Computed properties of Mg4Pt3Al (P4/mmm)

Mg4Pt3Al was built from Mg4Pd3In (P4/mmm) by replacing Pd by Pt, then replacing In by Al.

r2SCAN: meta-GGA DFT (VASP), gave the structure
PBEsol: plane-wave DFT (Quantum ESPRESSO), relaxed for itself
PET-OMat-S: machine-learned potential, relaxed for itself

Computing times, on virtual CPUs of a shared Intel Xeon server
Method | k-points | One run
r2SCAN (VASP) | 9×9×5 | not given
r2SCAN (GPAW) | 9×9×5 | 84 s on 8 CPUs
PBEsol (Quantum ESPRESSO) | 9×9×5 | not given
r2SCAN-L (VASP) | 9×9×5 | not given
HSE06 (VASP) | 8×8×4 | not given
PET-OMat-S | n/a | under 1 s on 1 CPU
One run is the wall time to compute the 8-atom cell from scratch, at fixed geometry with those k-points, plus any analysis of its bands, orbitals and charges, which differs between methods. HSE06 (VASP) takes its exact exchange from every second k-point along each axis.

A machine-learned potential finds that this structure, once disturbed, distorts and gains at least 6 meV per atom. The density of states is a broadened average over interpolated bands, and can be 20% or more from the value at the Fermi level itself.

{"space_group": "P4/mmm (No. 123)", "abc_angstrom": [4.136, 4.136, 7.519], "angles": [90, 90, 90], "sites": [["Mg", "4i", 0, 0.5, 0.2335], ["Pt", "1a", 0, 0, 0], ["Pt", "1b", 0, 0, 0.5], ["Pt", "1c", 0.5, 0.5, 0], ["Al", "1d", 0.5, 0.5, 0.5]]}

Method | Formation energy (eV/atom) | Volume per atom (Å³) | Bulk modulus (GPa) | Density of states at E_F (states/eV per atom)
r2SCAN | −0.726 | 16.08 | n/a | 0.30
PBEsol | −0.642 | 15.99 | n/a | 0.32
PET-OMat-S | −0.681 | 16.49 | 104 | n/a

It has no band gap in r2SCAN. It has none in HSE06 either.

At 0 K, PET-OMat-S finds it unstable, with imaginary vibration in a supercell of 32 atoms (down to 63i cm⁻¹).